Ta2MoTe6 (C2/m)

The starting structure is a calculated one from the Alexandria database (agm005757490).

How was it computed?
Structure relaxed by r2SCAN+rVV10 in the program VASP. Also run on that structure: LDA (GPAW). Relaxed separately: rev-vdW-DF2 (VASP) and vdW-DF2 (VASP).

Computing times, on virtual CPUs of a shared Intel Xeon server
Method | k-points | One run
r2SCAN+rVV10 (VASP) | 8×4×8 | not given
rev-vdW-DF2 (VASP) | 8×4×8 | not given
LDA (GPAW) | 8×4×8 | 6.7 min on 4 CPUs
vdW-DF2 (VASP) | 8×4×8 | not given
SCAN (VASP) | 8×4×8 | not given
One run is the wall time to compute the 9-atom cell from scratch, at fixed geometry with those k-points, plus any analysis of its bands, orbitals and charges, which differs between methods.

A machine-learned potential finds that this structure, once disturbed, distorts and gains at least 5 meV per atom. vdW-DF2 is the second nonlocal van der Waals functional, made for molecules. The density of states is a broadened average over interpolated bands, and can be 20% or more from the value at the Fermi level itself.

Where are the atoms?
The crystal is monoclinic, C2/m (No. 12), with a = 17.697 Å, b = 3.656 Å, c = 8.148 Å, β = 112.2°. Its sites are Mo 2a (0, 0, 0); Te 4i (0.1678, 0, 0.055), 4i (0.1768, 0, 0.561), 4i (0.4894, 0, 0.251); Ta 4i (0.6432, 0, 0.278).

What does the calculation predict?
Method | Formation energy (eV/atom) | Volume per atom (Å³) | Density of states at E_F (states/eV per atom)
r2SCAN+rVV10 | −0.363 | 27.13 | 0.28
rev-vdW-DF2 | −0.295 | 26.61 | 0.35
LDA | n/a | n/a | 0.35
vdW-DF2 | −0.204 | 31.06 | 0.37

It has no band gap in r2SCAN+rVV10, and the states at the Fermi level are mainly Te p, Mo d and Ta d. With 11×5×11 k-points in place of 8×4×8, r2SCAN+rVV10 gives a density of states at E_F of 0.32 states/eV per atom.